Relaxed structures: NdRu2CP

In NdRu2CP, every Nd atom was replaced by La or Tb. Each began in the structure of NdRu2CP, and the atoms and the lattice relaxed within its symmetry.

TbRu2CP (Cmcm), spin-polarized, relaxed in PBEsol (VASP):
{"group": "Cmcm", "cell": {"a": 3.743, "b": 10.931, "c": 6.972}, "sites": [["C", "4a", 0, 0, 0], ["P", "4c", 0, 0.2699, 0.75], ["Ru", "8f", 0, 0.1662, 0.0541], ["Tb", "4c", 0, 0.4544, 0.25]]}
